Crystal record: Zr2NbMoN4 (P3m1)

This crystal was derived from Ti2NbMoN4 (P3m1; itself made from MoN by substitution) by replacing Ti by Zr.

We optimised the atoms and lattice with plane-wave PBEsol in VASP, keeping the symmetry. For comparison we relaxed it with the machine-learned potential PET-OMat-S.

Computing times, on virtual CPUs of a shared server
Method | k-points | Work | Runs | Total CPU time
PBEsol (VASP) | 16×16×4 | 6 cells of 8 atoms, relaxed | 47 | 3.7 h
LAK (VASP) | 16×16×4 | 6 cells of 8 atoms, fixed geometry | 21 | 1.7 h
PET-OMat-S | n/a | 6 cells of 8 atoms, relaxed, some with phonons and elastic constants | 320 | 1.9 min
This crystal was computed as one of a series. A total includes any relaxation, mostly from another method's geometry, and further runs for band edges, spin states, other properties or references, whose cells and meshes can differ.

The density of states is a broadened average over interpolated bands, and can be 20% or more from the value at the Fermi level itself.

data_Zr2NbMoN4
_symmetry_space_group_name_H-M 'P3m1'
_symmetry_Int_Tables_number 156
_cell_length_a 2.974
_cell_length_b 2.974
_cell_length_c 11.598
_cell_angle_alpha 90
_cell_angle_beta 90
_cell_angle_gamma 120
loop_
_atom_site_label
_atom_site_fract_x
_atom_site_fract_y
_atom_site_fract_z
N1 0.3333 0.6667 0.6411
N2 0.6667 0.3333 0.3744
N3 0.6667 0.3333 0.1168
N4 0.3333 0.6667 0.8673
Zr1 0 0 0.2477
Zr2 0 0 0.502
Nb1 0 0 0.9974
Mo1 0 0 0.7533

At 0 K, PET-OMat-S finds no imaginary vibration in a supercell of 32 atoms.

Formation energy (eV/atom): PBEsol gives −1.194, PET-OMat-S gives −1.036
Volume per atom (Å³): PBEsol gives 11.10, PET-OMat-S gives 11.46
Bulk modulus (GPa): PET-OMat-S gives 262
Density of states at E_F (states/eV per atom): PBEsol gives 0.53

It has no band gap in PBEsol, and the states at the Fermi level are mainly Zr d and Nb d.